Relaxed structures from a DFT study of O on N's site in AlN (P63mc)

They can include metastable forms and reference structures, such as a clean host or a free molecule. Learned potentials proposed many of the starting structures, and made any amorphous part.

A periodic cell (Al32N31O, charge -1), relaxed in HSE06:
64
Lattice="7.7677 2.6908 -4.9791 -1.5535 8.0724 -4.9791 7.7677 2.6908 4.9791" pbc="T T T"
N 7.762 9.897 -8.066
N 4.646 9.896 -8.027
Al 6.202 9.011 -7.459
Al 3.106 8.984 -7.444
N 7.745 6.341 -5.671
N 6.201 8.981 -5.556
N 9.325 8.966 -5.558
N 4.659 6.28 -5.543
N 3.09 8.951 -5.542
N 10.902 11.664 -5.529
Al 7.855 4.532 -5.204
Al 6.217 7.179 -4.99
Al 7.77 9.866 -4.986
Al 10.875 9.869 -4.958
Al 4.688 4.48 -4.948
Al 3.106 7.17 -4.949
Al 9.286 7.16 -4.94
Al 4.628 9.819 -4.907
Al 12.449 12.586 -4.947
O 8.422 4.842 -3.578
N 1.558 4.506 -3.085
N 6.236 7.142 -3.087
N 7.77 9.848 -3.097
N 10.872 9.882 -3.059
N 13.954 9.901 -3.085
N 4.654 4.46 -3.049
N 10.935 4.467 -3.03
N 3.127 7.162 -3.049
N 9.323 7.213 -3.034
N 12.408 7.197 -3.022
N 4.683 9.827 -3.021
Al 3.093 3.59 -2.471
Al 9.265 3.635 -2.491
Al 4.686 6.244 -2.471
Al 7.764 6.163 -2.484
Al 1.552 6.292 -2.478
Al 10.866 6.275 -2.468
Al 6.242 8.937 -2.476
Al 9.323 8.978 -2.469
Al 12.422 8.987 -2.462
Al 3.129 8.95 -2.442
Al 6.24 3.621 -2.301
N 1.602 0.85 -0.693
N 3.065 3.578 -0.566
N 9.348 3.59 -0.566
N 4.658 6.264 -0.566
N 7.78 6.303 -0.556
N 10.896 6.282 -0.57
N 14.022 6.301 -0.591
N 6.219 8.968 -0.579
N 9.332 8.972 -0.571
N 6.086 3.515 -0.4
Al 7.712 4.458 -0.107
Al 3.082 1.784 0.043
Al 10.892 4.491 0.007
Al 6.213 7.178 0.005
Al 9.336 7.18 0.002
Al 7.775 9.868 -0.012
Al 4.595 4.478 0.071
N 7.767 4.492 1.879
N 10.886 4.497 1.899
Al 9.335 3.576 2.415
Al 7.756 6.309 2.414
Al 6.214 3.582 2.454

A periodic cell (Al32N31O, charge -2, net moment 1 μB), relaxed in HSE06:
64
Lattice="7.7677 2.6908 -4.9791 -1.5535 8.0724 -4.9791 7.7677 2.6908 4.9791" pbc="T T T"
N 4.621 9.887 -8.055
N 7.814 9.857 -8.092
Al 6.206 9.078 -7.463
Al 3.107 8.988 -7.446
N 7.745 6.351 -5.687
N 4.667 6.282 -5.553
N 6.207 8.999 -5.56
N 9.329 8.963 -5.556
N 3.093 8.954 -5.538
N 10.907 11.663 -5.543
Al 7.856 4.539 -5.225
Al 4.691 4.48 -4.952
Al 6.22 7.199 -5.007
Al 7.777 9.875 -4.983
Al 10.878 9.872 -4.964
Al 12.448 12.585 -4.955
Al 3.121 7.171 -4.944
Al 9.28 7.153 -4.927
Al 4.635 9.833 -4.917
O 8.433 4.867 -3.615
N 4.653 4.442 -3.07
N 1.585 4.498 -3.082
N 6.229 7.199 -3.12
N 7.773 9.853 -3.094
N 10.869 9.883 -3.065
N 13.952 9.923 -3.079
N 10.913 4.454 -3.023
N 3.156 7.151 -3.046
N 9.309 7.208 -3.028
N 12.398 7.201 -3.026
N 4.672 9.845 -3.026
Al 3.114 3.584 -2.466
Al 9.163 3.595 -2.476
Al 7.691 6.127 -2.472
Al 4.75 6.217 -2.469
Al 1.582 6.28 -2.48
Al 10.848 6.265 -2.473
Al 3.121 8.945 -2.454
Al 6.234 8.957 -2.487
Al 9.326 8.972 -2.475
Al 12.423 8.997 -2.471
Al 6.331 3.659 -2.305
N 1.603 0.847 -0.704
N 3.067 3.576 -0.556
N 4.664 6.273 -0.557
N 10.903 6.28 -0.577
N 14.023 6.303 -0.601
N 6.226 8.975 -0.589
N 9.351 8.975 -0.581
N 9.371 3.598 -0.528
N 7.797 6.325 -0.522
N 6.096 3.528 -0.393
Al 7.722 4.467 -0.112
Al 10.906 4.492 0.009
Al 6.22 7.188 0.015
Al 9.354 7.187 0.005
Al 7.792 9.862 -0.02
Al 3.071 1.778 0.058
Al 4.604 4.484 0.063
N 7.766 4.502 1.888
N 10.89 4.498 1.902
Al 6.208 3.593 2.445
Al 9.34 3.583 2.403
Al 7.761 6.329 2.399

A periodic cell (Al32N31O, charge -3, net moment 2 μB), relaxed in HSE06:
64
Lattice="7.7677 2.6908 -4.9791 -1.5535 8.0724 -4.9791 7.7677 2.6908 4.9791" pbc="T T T"
N 4.621 9.85 -8.055
N 7.828 9.829 -8.031
Al 6.227 9.026 -7.453
Al 3.093 8.978 -7.445
N 7.801 6.297 -5.641
N 9.355 8.945 -5.553
N 10.912 11.642 -5.553
N 4.672 6.272 -5.535
N 6.223 8.941 -5.549
N 3.109 8.956 -5.549
Al 9.314 7.145 -4.962
Al 3.12 7.167 -4.953
Al 7.786 9.84 -4.98
Al 4.668 9.857 -4.972
Al 10.885 9.86 -4.953
Al 12.45 12.578 -4.962
Al 4.744 4.483 -4.887
Al 7.81 4.459 -4.939
Al 6.256 7.106 -4.889
Al 0.003 7.209 -4.934
O 6.751 5.069 -3.642
N 10.936 4.45 -3.052
N 1.55 4.472 -3.081
N 3.132 7.16 -3.057
N 9.316 7.217 -3.075
N 12.389 7.189 -3.069
N 4.669 9.874 -3.081
N 7.773 9.862 -3.083
N 10.869 9.869 -3.05
N 13.95 9.893 -3.07
N 4.553 4.44 -2.991
N 6.2 7.289 -2.992
Al 3.066 3.556 -2.45
Al 6.351 3.632 -2.506
Al 9.146 3.688 -2.489
Al 7.797 6.137 -2.506
Al 10.831 6.238 -2.473
Al 1.579 6.26 -2.474
Al 4.702 6.254 -2.48
Al 3.135 8.955 -2.475
Al 6.221 9.019 -2.451
Al 9.306 8.976 -2.465
Al 12.427 8.969 -2.457
N 1.602 0.868 -0.69
N 13.982 6.239 -0.663
N 3.092 3.563 -0.555
N 4.665 6.275 -0.566
N 10.904 6.284 -0.569
N 6.226 8.994 -0.556
N 9.334 8.973 -0.569
N 9.402 3.54 -0.507
N 6.168 3.571 -0.545
N 7.759 6.325 -0.544
Al 7.794 4.468 -0.135
Al 3.079 1.773 0.046
Al 4.642 4.472 0.01
Al 10.906 4.481 -0.001
Al 6.216 7.197 0.01
Al 9.333 7.172 0.007
N 7.755 4.492 1.845
N 10.881 4.482 1.897
Al 6.2 3.599 2.449
Al 9.314 3.591 2.417
Al 7.75 6.284 2.45

A periodic cell (Al32N31O, net moment 1 μB), relaxed in HSE06:
64
Lattice="7.7677 2.6908 -4.9791 -1.5535 8.0724 -4.9791 7.7677 2.6908 4.9791" pbc="T T T"
N 7.796 9.857 -8.06
N 4.683 9.947 -8.036
Al 3.13 8.994 -7.467
Al 6.217 8.998 -7.467
N 4.671 6.284 -5.569
N 7.772 6.276 -5.567
N 3.125 8.967 -5.566
N 6.226 8.983 -5.576
N 9.327 8.97 -5.553
N 10.887 11.672 -5.553
Al 7.806 4.473 -5.09
Al 0.023 7.167 -4.983
Al 3.125 7.177 -4.964
Al 6.218 7.193 -4.989
Al 9.316 7.171 -4.958
Al 4.67 9.859 -4.964
Al 7.771 9.871 -4.979
Al 10.881 9.874 -4.97
Al 12.439 12.58 -4.958
O 7.937 4.393 -3.227
N 1.557 4.489 -3.062
N 4.615 4.473 -3.11
N 10.906 4.482 -3.081
N 9.272 7.132 -3.056
N 3.138 7.169 -3.06
N 6.211 7.24 -3.11
N 12.415 7.186 -3.064
N 4.668 9.879 -3.063
N 7.779 9.876 -3.083
N 10.874 9.878 -3.071
N 13.976 9.889 -3.063
Al 9.413 3.545 -2.496
Al 0 3.605 -2.497
Al 3.099 3.585 -2.485
Al 1.588 6.271 -2.476
Al 4.729 6.25 -2.474
Al 10.861 6.278 -2.487
Al 3.14 8.961 -2.477
Al 6.222 8.996 -2.485
Al 9.322 8.954 -2.488
Al 12.425 8.983 -2.483
Al 6.206 3.717 -2.435
Al 7.66 6.242 -2.433
N 1.591 0.886 -0.607
N 3.11 3.591 -0.579
N 9.314 3.604 -0.612
N 4.666 6.287 -0.566
N 10.879 6.279 -0.596
N 13.996 6.293 -0.588
N 6.222 8.983 -0.579
N 9.342 8.972 -0.588
N 6.211 3.574 -0.535
N 7.788 6.307 -0.534
Al 3.135 1.796 -0.004
Al 4.66 4.494 0.019
Al 7.756 4.504 0.011
Al 10.882 4.496 0
Al 6.215 7.189 0.019
Al 9.342 7.188 0.016
Al 12.425 7.181 -0.01
N 7.776 4.492 1.917
N 10.883 4.488 1.896
Al 6.209 3.596 2.482
Al 9.343 3.587 2.476

A periodic cell (Al32N31O, charge +1), relaxed in DD-RSH-CAM:
64
Lattice="7.7677 2.6908 -4.9791 -1.5535 8.0724 -4.9791 7.7677 2.6908 4.9791" pbc="T T T"
N 4.68 9.879 -8.057
N 7.763 9.882 -8.058
Al 3.117 8.969 -7.467
Al 6.224 8.967 -7.46
N 4.671 6.284 -5.567
N 3.121 8.978 -5.567
N 6.225 8.973 -5.562
N 9.327 8.978 -5.567
N 10.88 11.668 -5.567
N 7.781 6.281 -5.543
Al 7.781 4.49 -5.052
Al 4.665 4.497 -4.98
Al 3.116 7.181 -4.981
Al 6.216 7.183 -4.98
Al 9.342 7.188 -4.982
Al 4.673 9.87 -4.976
Al 7.774 9.87 -4.973
Al 10.882 9.874 -4.978
Al 12.438 12.552 -4.981
N 1.56 4.493 -3.075
N 4.682 4.497 -3.078
O 7.775 4.489 -3.091
N 10.869 4.497 -3.078
N 3.111 7.184 -3.079
N 6.225 7.167 -3.078
N 9.33 7.167 -3.079
N 12.443 7.178 -3.074
N 4.667 9.874 -3.075
N 7.777 9.872 -3.073
N 10.887 9.87 -3.078
N 13.997 9.87 -3.074
Al 0.012 3.598 -2.48
Al 3.115 3.595 -2.489
Al 6.174 3.564 -2.473
Al 9.38 3.565 -2.471
Al 1.563 6.286 -2.488
Al 4.66 6.29 -2.481
Al 7.778 6.341 -2.472
Al 10.893 6.288 -2.481
Al 3.116 8.975 -2.488
Al 6.222 8.975 -2.489
Al 9.335 8.976 -2.488
Al 12.44 8.974 -2.488
N 1.565 0.903 -0.565
N 3.124 3.596 -0.589
N 6.241 3.601 -0.599
N 9.317 3.601 -0.598
N 4.67 6.285 -0.585
N 7.779 6.266 -0.599
N 10.887 6.284 -0.583
N 13.997 6.284 -0.565
N 6.225 8.968 -0.589
N 9.33 8.971 -0.588
Al 3.127 1.806 -0.002
Al 4.672 4.496 0.004
Al 7.778 4.49 0.033
Al 10.885 4.494 0.006
Al 6.22 7.177 0.004
Al 9.334 7.18 0.003
Al 7.776 9.861 -0.003
N 7.78 4.489 1.927
N 10.885 4.491 1.906
Al 6.222 3.59 2.499
Al 9.34 3.589 2.499

A periodic cell (Al32N31O, charge -1), relaxed in DD-RSH-CAM:
64
Lattice="7.7677 2.6908 -4.9791 -1.5535 8.0724 -4.9791 7.7677 2.6908 4.9791" pbc="T T T"
N 7.761 9.898 -8.067
N 4.644 9.886 -8.028
Al 6.202 9.008 -7.459
Al 3.102 8.979 -7.445
N 7.747 6.338 -5.666
N 6.201 8.981 -5.555
N 9.325 8.967 -5.559
N 4.66 6.28 -5.544
N 3.092 8.95 -5.543
N 10.901 11.665 -5.531
Al 7.858 4.534 -5.188
Al 3.106 7.17 -4.951
Al 6.218 7.179 -4.99
Al 7.77 9.867 -4.986
Al 10.876 9.87 -4.959
Al 4.687 4.48 -4.949
Al 9.289 7.161 -4.942
Al 4.629 9.82 -4.908
Al 12.449 12.584 -4.949
O 8.422 4.842 -3.569
N 1.555 4.506 -3.086
N 6.235 7.142 -3.087
N 3.125 7.164 -3.05
N 7.77 9.849 -3.097
N 10.872 9.879 -3.061
N 13.956 9.899 -3.086
N 4.645 4.463 -3.05
N 10.939 4.471 -3.033
N 9.33 7.215 -3.038
N 12.411 7.197 -3.024
N 4.683 9.828 -3.022
Al 3.088 3.589 -2.473
Al 9.272 3.639 -2.497
Al 4.684 6.246 -2.471
Al 7.771 6.169 -2.491
Al 1.552 6.292 -2.479
Al 10.87 6.277 -2.468
Al 6.241 8.939 -2.477
Al 9.323 8.977 -2.47
Al 12.423 8.986 -2.463
Al 3.129 8.952 -2.444
Al 6.218 3.608 -2.299
N 1.601 0.852 -0.689
N 3.067 3.579 -0.567
N 9.346 3.591 -0.57
N 4.659 6.265 -0.566
N 7.78 6.3 -0.56
N 10.894 6.281 -0.57
N 14.025 6.303 -0.587
N 6.22 8.967 -0.58
N 9.332 8.971 -0.572
N 6.088 3.516 -0.399
Al 7.713 4.459 -0.101
Al 3.083 1.785 0.041
Al 10.89 4.49 0.006
Al 6.214 7.178 0.005
Al 9.335 7.18 0.002
Al 7.775 9.868 -0.013
Al 4.597 4.478 0.071
N 7.768 4.492 1.885
N 10.885 4.496 1.898
Al 9.335 3.575 2.421
Al 7.756 6.309 2.419
Al 6.216 3.582 2.457

A periodic cell (Al32N31O, charge -2, net moment 1 μB), relaxed in DD-RSH-CAM:
64
Lattice="7.7677 2.6908 -4.9791 -1.5535 8.0724 -4.9791 7.7677 2.6908 4.9791" pbc="T T T"
N 4.616 9.88 -8.054
N 7.817 9.858 -8.094
Al 6.206 9.083 -7.464
Al 3.103 8.984 -7.447
N 7.748 6.35 -5.681
N 4.669 6.282 -5.555
N 6.206 8.996 -5.561
N 9.33 8.967 -5.558
N 3.097 8.95 -5.539
N 10.903 11.664 -5.545
Al 7.86 4.541 -5.211
Al 6.221 7.198 -5.004
Al 7.775 9.876 -4.985
Al 10.878 9.874 -4.961
Al 12.446 12.583 -4.953
Al 4.69 4.48 -4.95
Al 3.122 7.168 -4.943
Al 9.284 7.158 -4.931
Al 4.636 9.835 -4.917
O 8.437 4.869 -3.611
N 4.643 4.44 -3.068
N 1.579 4.497 -3.081
N 6.231 7.202 -3.118
N 7.775 9.856 -3.094
N 10.867 9.88 -3.063
N 13.955 9.925 -3.078
N 10.914 4.454 -3.027
N 3.16 7.152 -3.045
N 9.31 7.206 -3.032
N 12.4 7.2 -3.026
N 4.671 9.847 -3.026
Al 3.108 3.582 -2.468
Al 9.162 3.599 -2.484
Al 7.694 6.123 -2.481
Al 4.754 6.214 -2.468
Al 1.585 6.281 -2.483
Al 10.85 6.264 -2.475
Al 3.12 8.947 -2.456
Al 6.234 8.96 -2.488
Al 9.324 8.968 -2.477
Al 12.425 8.997 -2.473
Al 6.321 3.654 -2.301
N 1.605 0.849 -0.699
N 3.068 3.577 -0.557
N 4.662 6.274 -0.556
N 10.902 6.281 -0.579
N 14.025 6.304 -0.596
N 6.225 8.976 -0.589
N 9.352 8.973 -0.583
N 9.372 3.597 -0.533
N 7.796 6.326 -0.527
N 6.097 3.529 -0.389
Al 7.724 4.468 -0.116
Al 10.903 4.494 0.009
Al 6.22 7.189 0.015
Al 9.352 7.185 0.006
Al 7.793 9.862 -0.02
Al 3.078 1.779 0.054
Al 4.605 4.484 0.064
N 7.764 4.502 1.884
N 10.886 4.494 1.903
Al 9.335 3.583 2.41
Al 7.759 6.325 2.406
Al 6.211 3.595 2.451

A periodic cell (Al32N31O, charge -3, net moment 2 μB), relaxed in DD-RSH-CAM:
64
Lattice="7.7677 2.6908 -4.9791 -1.5535 8.0724 -4.9791 7.7677 2.6908 4.9791" pbc="T T T"
N 4.62 9.85 -8.056
N 7.831 9.821 -8.032
Al 6.226 9.029 -7.453
Al 3.095 8.977 -7.445
N 7.798 6.299 -5.64
N 9.355 8.945 -5.553
N 10.912 11.643 -5.553
N 4.674 6.271 -5.536
N 6.222 8.946 -5.548
N 3.108 8.956 -5.55
Al 9.313 7.145 -4.963
Al 3.12 7.167 -4.956
Al 7.787 9.84 -4.976
Al 4.666 9.859 -4.972
Al 10.885 9.86 -4.956
Al 12.45 12.578 -4.963
Al 4.74 4.482 -4.891
Al 7.802 4.464 -4.937
Al 6.255 7.109 -4.892
Al 0 7.211 -4.933
O 6.763 5.062 -3.635
N 1.552 4.47 -3.08
N 10.945 4.451 -3.053
N 3.134 7.159 -3.061
N 9.314 7.218 -3.077
N 12.39 7.188 -3.067
N 4.672 9.874 -3.081
N 7.773 9.861 -3.079
N 10.868 9.869 -3.052
N 13.951 9.892 -3.067
N 4.556 4.443 -2.997
N 6.198 7.285 -2.997
Al 3.072 3.559 -2.453
Al 6.35 3.636 -2.511
Al 9.158 3.682 -2.484
Al 7.793 6.136 -2.511
Al 10.828 6.237 -2.474
Al 1.581 6.259 -2.474
Al 4.7 6.255 -2.48
Al 3.137 8.954 -2.475
Al 6.221 9.013 -2.453
Al 9.308 8.975 -2.466
Al 12.426 8.97 -2.459
N 1.6 0.87 -0.688
N 13.979 6.24 -0.661
N 3.091 3.565 -0.559
N 4.665 6.275 -0.566
N 10.899 6.282 -0.569
N 6.225 8.993 -0.559
N 9.332 8.974 -0.571
N 9.403 3.54 -0.5
N 6.166 3.573 -0.546
N 7.755 6.326 -0.545
Al 7.793 4.469 -0.137
Al 3.076 1.775 0.046
Al 4.641 4.472 0.012
Al 10.906 4.48 0.003
Al 6.215 7.198 0.013
Al 9.33 7.173 0.007
N 7.755 4.492 1.845
N 10.881 4.482 1.9
Al 9.314 3.591 2.421
Al 6.201 3.597 2.451
Al 7.752 6.284 2.452

A periodic cell (Al32N31O, net moment 1 μB), relaxed in DD-RSH-CAM:
64
Lattice="7.7677 2.6908 -4.9791 -1.5535 8.0724 -4.9791 7.7677 2.6908 4.9791" pbc="T T T"
N 7.794 9.858 -8.06
N 4.683 9.943 -8.037
Al 3.129 8.993 -7.467
Al 6.218 8.997 -7.466
N 4.671 6.284 -5.568
N 7.773 6.274 -5.565
N 3.125 8.968 -5.567
N 6.226 8.982 -5.575
N 9.327 8.97 -5.554
N 10.887 11.672 -5.554
Al 7.807 4.473 -5.081
Al 0.022 7.167 -4.983
Al 3.124 7.177 -4.965
Al 6.218 7.192 -4.988
Al 9.318 7.172 -4.959
Al 4.67 9.86 -4.964
Al 7.771 9.871 -4.979
Al 10.881 9.874 -4.97
Al 12.44 12.579 -4.959
O 7.937 4.393 -3.225
N 1.556 4.49 -3.062
N 4.616 4.473 -3.109
N 10.904 4.482 -3.081
N 9.276 7.135 -3.058
N 3.136 7.17 -3.061
N 6.211 7.239 -3.109
N 12.417 7.186 -3.064
N 4.667 9.88 -3.063
N 7.779 9.876 -3.083
N 10.875 9.878 -3.071
N 13.978 9.888 -3.063
Al 9.408 3.548 -2.499
Al 0.001 3.604 -2.495
Al 3.099 3.585 -2.486
Al 1.586 6.273 -2.477
Al 4.727 6.252 -2.475
Al 10.862 6.279 -2.486
Al 3.138 8.961 -2.477
Al 6.221 8.996 -2.486
Al 9.322 8.956 -2.488
Al 12.426 8.982 -2.483
Al 6.206 3.712 -2.438
Al 7.665 6.245 -2.436
N 1.59 0.887 -0.606
N 3.111 3.591 -0.58
N 9.314 3.603 -0.614
N 4.666 6.287 -0.567
N 10.879 6.279 -0.596
N 13.997 6.293 -0.586
N 6.223 8.982 -0.58
N 9.342 8.972 -0.588
N 6.211 3.574 -0.538
N 7.788 6.306 -0.536
Al 3.135 1.796 -0.004
Al 4.661 4.494 0.019
Al 7.756 4.503 0.01
Al 10.882 4.496 0
Al 6.216 7.188 0.019
Al 9.341 7.188 0.015
Al 12.426 7.181 -0.009
N 7.776 4.492 1.916
N 10.882 4.487 1.896
Al 6.21 3.596 2.483
Al 9.342 3.587 2.478

A periodic cell (Al32N31O, charge -3), relaxed in DD-RSH-CAM:
64
Lattice="7.7677 2.6908 -4.9791 -1.5535 8.0724 -4.9791 7.7677 2.6908 4.9791" pbc="T T T"
N 7.798 9.842 -8.029
N 4.683 9.953 -8.029
Al 3.118 9.009 -7.444
Al 6.222 8.995 -7.442
N 7.817 6.301 -5.672
N 4.674 6.278 -5.538
N 3.104 8.949 -5.549
N 6.225 8.931 -5.548
N 9.351 8.943 -5.535
N 10.917 11.642 -5.529
Al 7.855 4.454 -4.96
Al 0.013 7.199 -4.956
Al 3.124 7.165 -4.956
Al 4.66 9.823 -4.952
Al 7.778 9.85 -4.994
Al 12.465 12.59 -4.962
Al 6.268 7.068 -4.89
Al 9.301 7.124 -4.944
Al 10.881 9.861 -4.936
Al 4.853 4.509 -4.847
O 6.644 5.048 -3.833
N 1.553 4.489 -3.07
N 12.399 7.2 -3.065
N 4.677 9.843 -3.071
N 7.776 9.842 -3.103
N 13.947 9.891 -3.069
N 4.523 4.474 -2.953
N 10.958 4.481 -3.031
N 9.273 7.122 -3.039
N 3.11 7.174 -3.05
N 6.175 7.265 -2.989
N 10.867 9.875 -3.04
Al 9.238 3.675 -2.572
Al 7.641 6.072 -2.474
Al 1.567 6.264 -2.459
Al 9.3 8.94 -2.465
Al 3.145 8.961 -2.451
Al 6.225 9 -2.451
Al 3.052 3.563 -2.44
Al 6.266 3.786 -2.431
Al 4.666 6.272 -2.443
Al 10.876 6.269 -2.446
Al 12.427 8.972 -2.449
N 1.635 0.838 -0.737
N 14.013 6.204 -0.712
N 9.384 3.56 -0.575
N 10.937 6.298 -0.553
N 6.234 8.986 -0.555
N 9.343 8.972 -0.571
N 6.127 3.518 -0.478
N 3.08 3.558 -0.546
N 4.661 6.278 -0.541
N 7.79 6.365 -0.506
Al 7.746 4.489 -0.197
Al 3.072 1.771 0.046
Al 4.628 4.463 0.027
Al 10.904 4.496 -0.009
Al 6.227 7.197 0.019
Al 9.363 7.183 0.021
N 7.77 4.484 1.812
N 10.893 4.49 1.883
Al 6.222 3.584 2.418
Al 9.327 3.58 2.392
Al 7.761 6.274 2.427
